Relaxed structures from a DFT study of P on Mg's site in MgO (Fm-3m)

They can include metastable forms, forms that only their symmetry keeps from distorting, and reference structures, such as a clean host or a free molecule. Many lattices were held, and may come from another functional.

A supercell with the defect (31 Mg, 32 O and 1 P atoms, charge +1), relaxed in r2SCAN:
64
Lattice="0 8.3859 0 -8.3859 0 0 0 0 8.3859" pbc="T T T"
Mg -4.212 0.011 0.01
Mg -2.058 2.058 0
Mg -4.176 4.176 0.003
Mg -0.011 4.213 0.01
Mg -2.057 0.002 2.056
O -6.305 2.08 2.079
Mg -4.195 2.09 2.089
O -2.086 2.086 2.085
Mg -0.002 2.058 2.056
O -8.383 4.242 2.086
Mg -6.292 4.192 2.102
O -4.192 4.192 2.089
Mg -2.09 4.195 2.089
O -6.299 6.299 2.078
Mg -4.192 6.292 2.102
O -2.08 6.305 2.079
O -4.241 8.383 2.086
Mg -8.384 6.324 2.175
Mg -6.324 8.384 2.175
O -8.366 8.366 2.265
Mg -4.176 0.004 4.175
Mg -0.011 0.011 4.211
O -8.383 2.088 4.241
Mg -6.292 2.103 4.191
O -4.192 2.09 4.191
Mg -2.09 2.09 4.194
O -6.289 4.187 4.186
Mg -4.181 4.181 4.18
O -2.09 4.192 4.191
Mg -0.004 4.176 4.175
O -8.381 6.292 4.219
Mg -6.273 6.273 4.186
O -4.187 6.289 4.186
Mg -2.103 6.292 4.191
O -6.292 8.381 4.219
O -2.088 8.383 4.241
Mg -8.378 6.205 6.204
Mg -6.205 8.378 6.204
O -6.299 2.079 6.298
Mg -4.192 2.103 6.291
O -2.08 2.08 6.303
Mg -8.385 2.177 6.323
O -8.381 4.22 6.291
Mg -6.273 4.188 6.271
O -4.187 4.187 6.288
Mg -2.103 4.192 6.291
O -6.281 6.281 6.28
Mg -4.188 6.273 6.271
O -2.079 6.299 6.298
O -4.22 8.381 6.291
Mg -2.177 8.384 6.323
O -8.304 8.304 6.463
P -8.197 8.197 8.196
O -8.304 6.464 8.303
O -6.463 8.304 8.303
O -4.242 2.088 8.382
Mg -6.324 2.176 8.383
O -8.366 2.267 8.365
O -6.292 4.22 8.38
O -2.088 4.242 8.382
Mg -6.205 6.205 8.376
O -4.22 6.292 8.38
Mg -2.177 6.324 8.383
O -2.266 8.366 8.364

A supercell with the defect (107 Mg, 108 O and 1 P atoms, charge +1), relaxed in r2SCAN:
216
Lattice="0 12.5789 0 -12.5789 0 0 0 0 12.5789" pbc="T T T"
Mg -8.317 0.002 0.001
O -6.298 0 0
Mg -4.253 0.011 0.01
Mg -6.29 2.111 0.002
Mg -2.065 2.065 0.001
Mg -8.384 4.204 0.003
O -6.3 4.193 0
Mg -4.189 4.189 0.004
Mg -0.01 4.253 0.01
Mg -10.469 6.288 0.001
O -8.383 6.296 -0.001
Mg -6.286 6.286 0.002
O -4.193 6.3 0
Mg -2.111 6.29 0.002
O 0 6.298 0
Mg -0.002 8.316 0.001
Mg -8.364 8.364 0.001
O -6.296 8.383 -0.001
Mg -4.204 8.384 0.002
Mg -6.288 10.469 0.001
Mg -6.29 0.003 2.11
Mg -2.064 0.002 2.065
O -10.49 2.075 2.075
Mg -8.398 2.097 2.096
O -6.304 2.092 2.092
Mg -4.188 2.091 2.091
O -2.085 2.085 2.085
Mg -0.002 2.065 2.064
O -12.576 4.211 2.109
Mg -10.491 4.201 2.102
O -8.393 4.19 2.093
Mg -6.289 4.192 2.099
O -4.192 4.192 2.097
Mg -2.091 4.188 2.091
O -10.485 6.301 2.097
Mg -8.384 6.288 2.1
O -6.29 6.29 2.096
Mg -4.191 6.289 2.099
O -2.092 6.304 2.092
Mg -0.002 6.29 2.111
O -12.573 8.424 2.069
Mg -10.481 8.382 2.109
O -8.391 8.391 2.09
Mg -6.287 8.384 2.1
O -4.19 8.393 2.093
Mg -2.097 8.398 2.096
O -10.489 10.489 2.074
Mg -8.382 10.481 2.109
O -6.301 10.485 2.096
Mg -4.201 10.491 2.102
O -2.075 10.49 2.075
O -8.423 12.573 2.069
O -4.211 12.576 2.109
Mg -12.577 10.515 2.181
Mg -10.515 12.577 2.181
O -12.553 12.554 2.282
Mg -8.384 0.003 4.204
O -6.3 0 4.193
Mg -4.189 0.004 4.189
O -12.576 2.109 4.211
Mg -10.491 2.102 4.201
O -8.393 2.094 4.189
Mg -6.289 2.1 4.191
O -4.192 2.097 4.192
Mg -2.091 2.091 4.188
O -10.482 4.192 4.192
Mg -8.386 4.192 4.191
O -6.291 4.192 4.191
Mg -4.19 4.19 4.19
O -2.097 4.192 4.192
Mg -0.004 4.189 4.189
Mg -10.481 6.288 4.194
O -8.386 6.29 4.19
Mg -6.287 6.287 4.192
O -4.192 6.291 4.191
Mg -2.1 6.289 4.191
O 0 6.3 4.193
O -10.483 8.389 4.191
Mg -8.382 8.382 4.193
O -6.29 8.386 4.19
Mg -4.192 8.386 4.191
O -2.094 8.393 4.189
Mg -0.003 8.384 4.204
O -12.575 10.463 4.229
Mg -10.478 10.478 4.214
O -8.389 10.483 4.191
Mg -6.288 10.481 4.194
O -4.192 10.482 4.192
Mg -2.102 10.491 4.201
O -10.463 12.575 4.229
O -2.109 12.576 4.211
Mg -0.01 0.011 4.253
Mg -10.469 0.002 6.288
O -8.383 0 6.295
Mg -6.286 0.003 6.285
O -4.193 0 6.299
Mg -2.111 0.003 6.29
O 0 0 6.298
O -10.485 2.097 6.301
Mg -8.384 2.101 6.287
O -6.29 2.096 6.29
Mg -4.191 2.1 6.289
O -2.092 2.092 6.304
Mg -0.002 2.111 6.29
Mg -10.481 4.195 6.287
O -8.386 4.191 6.289
Mg -6.287 4.192 6.286
O -4.192 4.192 6.29
Mg -2.099 4.191 6.289
O 0 4.193 6.299
O -10.482 6.288 6.288
Mg -8.382 6.285 6.285
O -6.288 6.288 6.287
Mg -4.192 6.287 6.286
O -2.096 6.29 6.29
Mg -0.003 6.286 6.285
Mg -10.478 8.378 6.285
O -8.385 8.384 6.287
Mg -6.286 8.381 6.285
O -4.191 8.386 6.289
Mg -2.101 8.384 6.287
O 0 8.383 6.295
O -10.479 10.479 6.297
Mg -8.378 10.478 6.285
O -6.288 10.482 6.288
Mg -4.195 10.481 6.287
O -2.097 10.485 6.3
Mg -0.002 10.469 6.288
Mg -0.001 0.002 8.316
Mg -8.364 0.001 8.364
O -6.296 -0.001 8.382
Mg -4.204 0.003 8.384
O -12.573 2.069 8.423
Mg -10.481 2.109 8.382
O -8.391 2.091 8.391
Mg -6.287 2.101 8.384
O -4.19 2.094 8.393
Mg -2.097 2.097 8.398
O -10.483 4.192 8.388
Mg -8.382 4.194 8.381
O -6.29 4.191 8.386
Mg -4.192 4.192 8.385
O -2.094 4.19 8.393
Mg -0.003 4.204 8.384
Mg -10.478 6.286 8.377
O -8.385 6.288 8.384
Mg -6.286 6.285 8.381
O -4.191 6.289 8.386
Mg -2.101 6.287 8.384
O 0 6.296 8.382
O -10.483 8.383 8.383
Mg -8.377 8.377 8.376
O -6.288 8.384 8.384
Mg -4.194 8.382 8.381
O -2.091 8.391 8.391
Mg -0.002 8.364 8.364
O -12.572 10.494 8.385
Mg -10.464 10.464 8.365
O -8.383 10.483 8.383
Mg -6.286 10.478 8.377
O -4.192 10.483 8.388
Mg -2.109 10.481 8.382
O -10.494 12.572 8.386
O -2.069 12.573 8.423
Mg -12.57 10.393 10.393
Mg -10.393 12.569 10.393
Mg -6.288 0.001 10.469
O -10.489 2.074 10.489
Mg -8.382 2.109 10.481
O -6.301 2.097 10.485
Mg -4.201 2.102 10.491
O -2.075 2.075 10.489
Mg -12.577 2.181 10.515
O -12.575 4.229 10.462
Mg -10.477 4.214 10.477
O -8.389 4.192 10.482
Mg -6.288 4.195 10.48
O -4.192 4.192 10.481
Mg -2.102 4.201 10.491
O -10.479 6.297 10.478
Mg -8.378 6.286 10.477
O -6.288 6.288 10.481
Mg -4.195 6.288 10.48
O -2.097 6.301 10.485
Mg -0.002 6.288 10.469
O -12.573 8.386 10.494
Mg -10.464 8.365 10.464
O -8.383 8.383 10.483
Mg -6.286 8.378 10.477
O -4.192 8.389 10.482
Mg -2.109 8.382 10.481
O -10.471 10.471 10.471
Mg -8.365 10.464 10.464
O -6.297 10.479 10.478
Mg -4.214 10.477 10.477
O -2.074 10.489 10.488
O -8.386 12.572 10.494
O -4.229 12.575 10.463
Mg -2.181 12.577 10.515
O -12.492 12.492 10.659
P -12.386 12.386 12.386
O -12.492 10.659 12.492
O -10.659 12.492 12.492
O -8.424 2.069 12.573
O -4.211 2.109 12.576
Mg -10.515 2.181 12.577
O -12.554 2.282 12.553
O -10.463 4.229 12.575
O -2.109 4.211 12.576
O -10.494 8.386 12.572
O -2.069 8.424 12.573
Mg -10.393 10.393 12.569
O -8.386 10.494 12.572
O -4.229 10.463 12.575
Mg -2.181 10.515 12.576
O -2.281 12.553 12.553

A supercell with the defect (31 Mg, 32 O and 1 P atoms, charge +1), relaxed in HSE06 with r2SCAN's correction to the forces for the k-mesh:
64
Lattice="0 8.3936 0 -8.3936 0 0 0 0 8.3936" pbc="T T T"
Mg -4.212 0.012 0.01
Mg -2.054 2.055 0
Mg -4.179 4.179 0.003
Mg -0.011 4.212 0.01
Mg -2.054 0.001 2.053
O -6.311 2.082 2.08
Mg -4.199 2.092 2.091
O -2.087 2.087 2.086
Mg -0.001 2.055 2.053
O -8.391 4.249 2.088
Mg -6.298 4.196 2.104
O -4.196 4.196 2.091
Mg -2.092 4.199 2.091
O -6.305 6.305 2.08
Mg -4.196 6.298 2.104
O -2.082 6.311 2.08
O -4.248 8.391 2.088
Mg -8.392 6.331 2.18
Mg -6.331 8.391 2.18
O -8.373 8.373 2.267
Mg -4.179 0.004 4.178
Mg -0.011 0.012 4.21
O -8.391 2.089 4.247
Mg -6.298 2.105 4.195
O -4.196 2.091 4.195
Mg -2.092 2.092 4.198
O -6.295 4.19 4.189
Mg -4.185 4.185 4.184
O -2.092 4.196 4.195
Mg -0.004 4.179 4.178
O -8.389 6.298 4.224
Mg -6.278 6.278 4.191
O -4.191 6.295 4.189
Mg -2.105 6.298 4.195
O -6.298 8.389 4.224
O -2.089 8.391 4.247
Mg -8.385 6.21 6.209
Mg -6.21 8.385 6.209
O -6.305 2.081 6.304
Mg -4.196 2.105 6.297
O -2.082 2.082 6.31
Mg -8.392 2.181 6.33
O -8.389 4.226 6.297
Mg -6.278 4.192 6.277
O -4.191 4.19 6.294
Mg -2.105 4.196 6.297
O -6.286 6.286 6.284
Mg -4.192 6.278 6.277
O -2.081 6.305 6.304
O -4.226 8.389 6.297
Mg -2.181 8.391 6.33
O -8.308 8.308 6.486
P -8.199 8.199 8.197
O -8.309 6.487 8.307
O -6.487 8.308 8.307
O -4.249 2.089 8.389
Mg -6.331 2.181 8.39
O -8.373 2.27 8.372
O -6.298 4.226 8.388
O -2.089 4.249 8.389
Mg -6.21 6.21 8.384
O -4.226 6.298 8.388
Mg -2.181 6.331 8.39
O -2.269 8.373 8.372

A supercell with the defect (31 Mg, 32 O and 1 P atoms, charge +1), relaxed in PBEsol with r2SCAN's correction to the forces for the k-mesh:
64
Lattice="0 8.4158 0 -8.4158 0 0 0 0 8.4158" pbc="T T T"
Mg -4.218 0.008 0.007
Mg -4.193 4.193 0.002
Mg -0.008 4.219 0.007
Mg -2.07 0 2.069
O -6.324 2.088 2.087
Mg -4.209 2.099 2.098
O -2.093 2.093 2.092
Mg 0 2.071 2.069
Mg -6.313 4.206 2.108
O -4.207 4.207 2.096
Mg -2.099 4.209 2.098
O -8.412 4.25 2.092
O -6.32 6.32 2.086
Mg -4.206 6.313 2.108
O -2.088 6.325 2.087
O -4.25 8.412 2.092
Mg -8.413 6.34 2.173
O -8.395 8.396 2.248
Mg -6.339 8.413 2.172
Mg -4.193 0.003 4.192
Mg -0.008 0.008 4.217
O -8.412 2.093 4.249
Mg -6.313 2.109 4.205
O -4.207 2.097 4.205
Mg -2.099 2.099 4.207
O -6.312 4.202 4.201
Mg -4.198 4.198 4.197
O -2.097 4.207 4.205
Mg -0.003 4.193 4.192
O -8.411 6.316 4.232
Mg -6.297 6.297 4.202
O -4.202 6.312 4.201
Mg -2.109 6.313 4.205
O -6.316 8.411 4.232
O -2.093 8.412 4.248
Mg -8.408 6.238 6.236
Mg -6.238 8.408 6.237
O -6.321 2.087 6.319
Mg -4.206 2.109 6.312
O -2.088 2.088 6.323
Mg -8.413 2.174 6.338
O -8.411 4.233 6.315
Mg -6.297 4.203 6.296
O -4.203 4.202 6.311
Mg -2.109 4.206 6.312
O -6.307 6.307 6.306
Mg -4.203 6.297 6.295
O -2.087 6.32 6.319
O -4.233 8.411 6.315
Mg -2.173 8.413 6.338
O -8.349 8.348 6.484
O -8.348 6.486 8.347
P -8.258 8.258 8.257
O -6.485 8.348 8.348
O -4.25 2.093 8.411
Mg -2.07 2.071 8.415
Mg -6.34 2.174 8.412
O -8.396 2.251 8.395
O -6.316 4.233 8.41
O -2.094 4.25 8.411
Mg -6.237 6.238 8.407
O -4.233 6.316 8.41
Mg -2.174 6.34 8.412
O -2.25 8.396 8.394
